Relaxed structures: TiIrSi2

The outermost plane of Ir on both faces of a (100) film of TiIrSi2 was replaced by Co, Ru or Pt. The film has 16 atoms in its cell. They relaxed, at the in-plane lattice that an earlier step gave it.

A (100) film of TiIrSi2, about 8 Å thick (on the ordered crystal's own axes), relaxed in PBEsol:
16
Lattice="5.6375 0 0 0 5.0129 0 0 0 18.8825" pbc="T T F"
Si 1.061 4.356 6.332
Si 3.943 3.22 6.377
Ir 3.304 0.55 6.719
Ti 0.394 1.829 6.782
Ir 2.216 3.23 8.225
Si 1.891 0.707 8.524
Si 4.242 1.806 8.521
Ti 5.141 4.354 8.559
Ti 0.496 1.847 10.324
Si 3.747 3.213 10.359
Si 1.396 4.313 10.362
Ir 3.422 0.724 10.658
Ti 5.244 4.335 12.1
Ir 2.334 3.057 12.164
Si 1.695 0.714 12.505
Si 4.577 1.849 12.55

A (100) film of TiIrSi2, about 8 Å thick (on the ordered crystal's own axes), with Co for the outermost Ir, relaxed in PBEsol:
16
Lattice="5.6375 0 0 0 5.0129 0 0 0 19.2188" pbc="T T F"
Si 3.943 3.26 6.592
Si 1.172 4.44 6.55
Co 3.338 0.463 7.018
Ti 0.394 1.857 6.982
Ir 2.213 3.216 8.394
Si 1.917 0.682 8.676
Si 4.222 1.782 8.66
Ti 5.137 4.353 8.739
Ti 0.501 1.847 10.48
Si 3.721 3.188 10.543
Si 1.415 4.288 10.558
Ir 3.424 0.709 10.824
Co 2.3 2.969 12.201
Ti 5.244 4.363 12.237
Si 1.694 0.753 12.627
Si 4.466 1.934 12.668

A (100) film of TiIrSi2, about 8 Å thick (on the ordered crystal's own axes), with Ru for the outermost Ir, relaxed in PBEsol:
16
Lattice="5.6375 0 0 0 5.0129 0 0 0 19.2188" pbc="T T F"
Si 0.965 4.367 6.542
Si 4.017 3.259 6.554
Ru 3.304 0.568 6.881
Ti 0.422 1.822 7.005
Ir 2.228 3.238 8.331
Si 1.93 0.667 8.693
Si 4.218 1.782 8.682
Ti 5.128 4.347 8.774
Ti 0.509 1.841 10.445
Si 3.707 3.174 10.526
Si 1.42 4.289 10.537
Ir 3.41 0.732 10.888
Ti 5.215 4.328 12.214
Ru 2.334 3.075 12.338
Si 1.621 0.753 12.665
Si 4.673 1.861 12.677

A (100) film of TiIrSi2, about 8 Å thick (on the ordered crystal's own axes), with Pt for the outermost Ir, relaxed in PBEsol:
16
Lattice="5.6375 0 0 0 5.0129 0 0 0 19.2188" pbc="T T F"
Pt 3.416 0.715 6.602
Si 3.686 3.194 6.59
Si 1.388 4.307 6.579
Ti 0.532 1.855 6.867
Si 1.868 0.682 8.592
Si 4.391 1.819 8.594
Ti 5.184 4.309 8.562
Ir 2.254 3.17 8.768
Ir 3.383 0.664 10.451
Si 3.77 3.189 10.627
Si 1.246 4.325 10.625
Ti 0.453 1.803 10.656
Ti 5.106 4.362 12.352
Si 1.951 0.688 12.629
Si 4.249 1.801 12.64
Pt 2.222 3.221 12.617
